Relaxed structures: V10Sn3Si3

Biaxial strain was applied to V10Sn3Si3 in the (10-10) plane. Positive strain is tensile. Indices refer to the conventional cell of the ordered crystal (P-62m). The atoms and the rest of the lattice relaxed, so that the only stress is the imposed one.

V10Sn3Si3 (P-62m), -1.2% biaxial strain in the (10-10) plane, relaxed in r2SCAN (VASP):
{"group": "Amm2", "cell": {"a": 4.966, "b": 12.967, "c": 7.325}, "sites": [["Si", "2a", 0, 0, 0.6207], ["Si", "4d", 0, 0.1896, 0.1881], ["Sn", "2b", 0.5, 0, 0.4161], ["Sn", "4e", 0.5, 0.207, 0.7933], ["V", "2a", 0, 0, 0.2563], ["V", "2b", 0.5, 0, 0.8052], ["V", "4d", 0, 0.1303, 0.8673], ["V", "4e", 0.5, 0.1035, 0.1039], ["V", "8f", 0.2242, 0.1658, 0.4991]]}

V10Sn3Si3 (P-62m), -1.2% biaxial strain in the (10-10) plane, relaxed in PBEsol (VASP):
{"group": "Amm2", "cell": {"a": 4.937, "b": 12.892, "c": 7.279}, "sites": [["Si", "2a", 0, 0, 0.6206], ["Si", "4d", 0, 0.1894, 0.1881], ["Sn", "2b", 0.5, 0, 0.4158], ["Sn", "4e", 0.5, 0.2067, 0.7938], ["V", "2a", 0, 0, 0.2551], ["V", "2b", 0.5, 0, 0.8045], ["V", "4d", 0, 0.13, 0.8677], ["V", "4e", 0.5, 0.1036, 0.1043], ["V", "8f", 0.2239, 0.1658, 0.4991]]}

V10Sn3Si3 (P-62m), -2.4% biaxial strain in the (10-10) plane, relaxed in r2SCAN (VASP):
{"group": "Amm2", "cell": {"a": 4.906, "b": 13.108, "c": 7.236}, "sites": [["Si", "2a", 0, 0, 0.6186], ["Si", "4d", 0, 0.1903, 0.1874], ["Sn", "2b", 0.5, 0, 0.4169], ["Sn", "4e", 0.5, 0.2064, 0.7946], ["V", "2a", 0, 0, 0.248], ["V", "2b", 0.5, 0, 0.8125], ["V", "4d", 0, 0.129, 0.8662], ["V", "4e", 0.5, 0.1057, 0.1069], ["V", "8f", 0.2252, 0.1648, 0.4984]]}

V10Sn3Si3 (P-62m), -2.4% biaxial strain in the (10-10) plane, relaxed in PBEsol (VASP):
{"group": "Amm2", "cell": {"a": 4.877, "b": 13.038, "c": 7.191}, "sites": [["Si", "2a", 0, 0, 0.6179], ["Si", "4d", 0, 0.19, 0.1873], ["Sn", "2b", 0.5, 0, 0.4166], ["Sn", "4e", 0.5, 0.206, 0.7952], ["V", "2a", 0, 0, 0.2447], ["V", "2b", 0.5, 0, 0.8134], ["V", "4d", 0, 0.1284, 0.8666], ["V", "4e", 0.5, 0.1063, 0.1078], ["V", "8f", 0.2249, 0.1649, 0.4984]]}

V10Sn3Si3 (P-62m), -3.6% biaxial strain in the (10-10) plane, relaxed in r2SCAN (VASP):
{"group": "Amm2", "cell": {"a": 4.845, "b": 13.337, "c": 7.147}, "sites": [["Si", "2a", 0, 0, 0.6094], ["Si", "4d", 0, 0.1953, 0.1902], ["Sn", "2b", 0.5, 0, 0.4147], ["Sn", "4e", 0.5, 0.2014, 0.7978], ["V", "2a", 0, 0, 0.1785], ["V", "2b", 0.5, 0, 0.8332], ["V", "4d", 0, 0.1134, 0.8822], ["V", "4e", 0.5, 0.1173, 0.1209], ["V", "8f", 0.2272, 0.1644, 0.4955]]}

V10Sn3Si3 (P-62m), -3.6% biaxial strain in the (10-10) plane, relaxed in PBEsol (VASP):
{"group": "Amm2", "cell": {"a": 4.817, "b": 13.273, "c": 7.102}, "sites": [["Si", "2a", 0, 0, 0.6097], ["Si", "4d", 0, 0.1948, 0.1892], ["Sn", "2b", 0.5, 0, 0.4148], ["Sn", "4e", 0.5, 0.2012, 0.7985], ["V", "2a", 0, 0, 0.1792], ["V", "2b", 0.5, 0, 0.8328], ["V", "4d", 0, 0.1132, 0.8814], ["V", "4e", 0.5, 0.1173, 0.1216], ["V", "8f", 0.2268, 0.1643, 0.4955]]}

V10Sn3Si3 (P-62m), -3.6% biaxial strain in the (10-10) plane, other dimensions held, relaxed in r2SCAN (VASP):
{"group": "Amm2", "cell": {"a": 4.845, "b": 12.841, "c": 7.147}, "sites": [["Si", "2a", 0, 0, 0.6177], ["Si", "4d", 0, 0.1907, 0.1882], ["Sn", "2b", 0.5, 0, 0.417], ["Sn", "4e", 0.5, 0.2064, 0.7944], ["V", "2a", 0, 0, 0.2468], ["V", "2b", 0.5, 0, 0.8083], ["V", "4d", 0, 0.1277, 0.8683], ["V", "4e", 0.5, 0.1058, 0.1072], ["V", "8f", 0.2257, 0.1652, 0.4986]]}

V10Sn3Si3 (P-62m), -3.6% biaxial strain in the (10-10) plane, other dimensions held, relaxed in PBEsol (VASP):
{"group": "Amm2", "cell": {"a": 4.817, "b": 12.761, "c": 7.102}, "sites": [["Si", "2a", 0, 0, 0.6172], ["Si", "4d", 0, 0.1906, 0.1882], ["Sn", "2b", 0.5, 0, 0.4165], ["Sn", "4e", 0.5, 0.206, 0.7948], ["V", "2a", 0, 0, 0.2438], ["V", "2b", 0.5, 0, 0.8087], ["V", "4d", 0, 0.1271, 0.8689], ["V", "4e", 0.5, 0.1062, 0.1078], ["V", "8f", 0.2255, 0.1653, 0.4986]]}
